Relaxed structures: In8P3Sb5

The P and Sb atoms of In8P3Sb5 were arranged in different patterns on the sites that they share. All patterns used one cell of 16 atoms with 8 of these sites, and the atoms and the lattice relaxed.

In8P3Sb5 (Cm), Cm order with 54% unlike pairs, relaxed in PBEsol (VASP):
{"group": "Cm", "cell": {"a": 14.727, "b": 4.438, "c": 15.355, "beta": 100.15}, "sites": [["In", "2a", 0.0111, 0, 0.5021], ["In", "2a", 0.0135, 0.5, 0.2504], ["In", "2a", 0.241, 0.5, 0.6086], ["In", "2a", 0.2416, 0, 0.3744], ["In", "2a", 0.245, 0.5, 0.1404], ["In", "2a", 0.2624, 0, 0.8759], ["In", "2a", 0.4929, 0.5, 0.9888], ["In", "2a", 0.4939, 0, 0.7607], ["P", "2a", 0.1871, 0, 0.5249], ["P", "2a", 0.1893, 0.5, 0.2896], ["P", "2a", 0.4381, 0, 0.9079], ["Sb", "2a", 0.1866, 0, 0.0334], ["Sb", "2a", 0.1876, 0.5, 0.7771], ["Sb", "2a", 0.4344, 0.5, 0.6565], ["Sb", "2a", 0.4371, 0, 0.405], ["Sb", "2a", 0.4383, 0.5, 0.1543]]}

In8P3Sb5 (Cm), Cm order with 46% unlike pairs, relaxed in r2SCAN (VASP):
{"group": "Cm", "cell": {"a": 14.82, "b": 4.463, "c": 15.463, "beta": 100.07}, "sites": [["In", "2a", 0.0097, 0, 0.4917], ["In", "2a", 0.0114, 0.5, 0.2454], ["In", "2a", 0.0153, 0, 0.9986], ["In", "2a", 0.2395, 0, 0.363], ["In", "2a", 0.2397, 0.5, 0.6021], ["In", "2a", 0.2428, 0.5, 0.1227], ["In", "2a", 0.2455, 0, 0.8831], ["In", "2a", 0.4942, 0, 0.7437], ["P", "2a", 0.1853, 0, 0.5158], ["P", "2a", 0.1877, 0.5, 0.2752], ["P", "2a", 0.1908, 0, 0.035], ["Sb", "2a", 0.1865, 0.5, 0.7742], ["Sb", "2a", 0.4323, 0.5, 0.6436], ["Sb", "2a", 0.435, 0, 0.3977], ["Sb", "2a", 0.438, 0.5, 0.1506], ["Sb", "2a", 0.439, 0, 0.9058]]}

In8P3Sb5 (Cm), Cm order with 46% unlike pairs, relaxed in PBEsol (VASP):
{"group": "Cm", "cell": {"a": 14.742, "b": 4.44, "c": 15.375, "beta": 100.11}, "sites": [["In", "2a", 0.0099, 0, 0.4916], ["In", "2a", 0.0115, 0.5, 0.2454], ["In", "2a", 0.0156, 0, 0.9986], ["In", "2a", 0.2393, 0, 0.3629], ["In", "2a", 0.2396, 0.5, 0.6019], ["In", "2a", 0.2426, 0.5, 0.1228], ["In", "2a", 0.2454, 0, 0.8832], ["In", "2a", 0.4942, 0, 0.7438], ["P", "2a", 0.1856, 0, 0.5159], ["P", "2a", 0.1878, 0.5, 0.2754], ["P", "2a", 0.191, 0, 0.0352], ["Sb", "2a", 0.1867, 0.5, 0.7741], ["Sb", "2a", 0.4324, 0.5, 0.6435], ["Sb", "2a", 0.4347, 0, 0.3976], ["Sb", "2a", 0.4378, 0.5, 0.1504], ["Sb", "2a", 0.4388, 0, 0.9059]]}

In8P3Sb5 (Cm), Cm order with 42% unlike pairs, relaxed in r2SCAN (VASP):
{"group": "Cm", "cell": {"a": 14.773, "b": 4.465, "c": 15.457, "beta": 100.15}, "sites": [["In", "2a", 0.0068, 0, 0.4881], ["In", "2a", 0.0094, 0.5, 0.2363], ["In", "2a", 0.2372, 0, 0.3635], ["In", "2a", 0.2378, 0.5, 0.5974], ["In", "2a", 0.2464, 0, 0.8704], ["In", "2a", 0.2661, 0.5, 0.1382], ["In", "2a", 0.4929, 0, 0.7445], ["In", "2a", 0.4993, 0.5, 0.0119], ["P", "2a", 0.183, 0, 0.514], ["P", "2a", 0.1878, 0.5, 0.2772], ["P", "2a", 0.4449, 0.5, 0.1597], ["Sb", "2a", 0.1847, 0.5, 0.7662], ["Sb", "2a", 0.1938, 0, 0.0382], ["Sb", "2a", 0.4308, 0.5, 0.6424], ["Sb", "2a", 0.4335, 0, 0.3913], ["Sb", "2a", 0.4385, 0, 0.909]]}

In8P3Sb5 (Cm), Cm order with 42% unlike pairs, relaxed in PBEsol (VASP):
{"group": "Cm", "cell": {"a": 14.7, "b": 4.441, "c": 15.383, "beta": 100.15}, "sites": [["In", "2a", 0.007, 0, 0.4881], ["In", "2a", 0.0097, 0.5, 0.2364], ["In", "2a", 0.237, 0, 0.3633], ["In", "2a", 0.2377, 0.5, 0.597], ["In", "2a", 0.2462, 0, 0.8704], ["In", "2a", 0.2662, 0.5, 0.1383], ["In", "2a", 0.4928, 0, 0.7446], ["In", "2a", 0.4992, 0.5, 0.0123], ["P", "2a", 0.1833, 0, 0.514], ["P", "2a", 0.188, 0.5, 0.2771], ["P", "2a", 0.4449, 0.5, 0.1602], ["Sb", "2a", 0.1847, 0.5, 0.7658], ["Sb", "2a", 0.1936, 0, 0.0381], ["Sb", "2a", 0.4308, 0.5, 0.6423], ["Sb", "2a", 0.4333, 0, 0.3912], ["Sb", "2a", 0.4384, 0, 0.9091]]}

In8P3Sb5 (Cm), Cm order with 29% unlike pairs, relaxed in r2SCAN (VASP):
{"group": "Cm", "cell": {"a": 14.749, "b": 4.469, "c": 15.48, "beta": 100.22}, "sites": [["In", "2a", 0.0026, 0, 0.4781], ["In", "2a", 0.0175, 0.5, 0.2625], ["In", "2a", 0.2332, 0.5, 0.5948], ["In", "2a", 0.2434, 0, 0.8673], ["In", "2a", 0.2506, 0.5, 0.1409], ["In", "2a", 0.2591, 0, 0.3708], ["In", "2a", 0.4887, 0, 0.7352], ["In", "2a", 0.4988, 0.5, 0.0006], ["P", "2a", 0.1815, 0, 0.5101], ["P", "2a", 0.197, 0.5, 0.2907], ["P", "2a", 0.4408, 0, 0.4001], ["Sb", "2a", 0.181, 0.5, 0.7635], ["Sb", "2a", 0.191, 0, 0.0353], ["Sb", "2a", 0.4272, 0.5, 0.6334], ["Sb", "2a", 0.4353, 0, 0.8998], ["Sb", "2a", 0.4451, 0.5, 0.1652]]}

In8P3Sb5 (Cm), Cm order with 29% unlike pairs, relaxed in PBEsol (VASP):
{"group": "Cm", "cell": {"a": 14.676, "b": 4.444, "c": 15.407, "beta": 100.21}, "sites": [["In", "2a", 0.0028, 0, 0.478], ["In", "2a", 0.0176, 0.5, 0.2629], ["In", "2a", 0.2331, 0.5, 0.5943], ["In", "2a", 0.2433, 0, 0.8673], ["In", "2a", 0.2504, 0.5, 0.1412], ["In", "2a", 0.2592, 0, 0.3706], ["In", "2a", 0.4887, 0, 0.7353], ["In", "2a", 0.4988, 0.5, 0.0009], ["P", "2a", 0.1816, 0, 0.5099], ["P", "2a", 0.1969, 0.5, 0.2909], ["P", "2a", 0.4407, 0, 0.4002], ["Sb", "2a", 0.1811, 0.5, 0.7631], ["Sb", "2a", 0.1912, 0, 0.0352], ["Sb", "2a", 0.4272, 0.5, 0.6332], ["Sb", "2a", 0.4353, 0, 0.8998], ["Sb", "2a", 0.4449, 0.5, 0.1654]]}
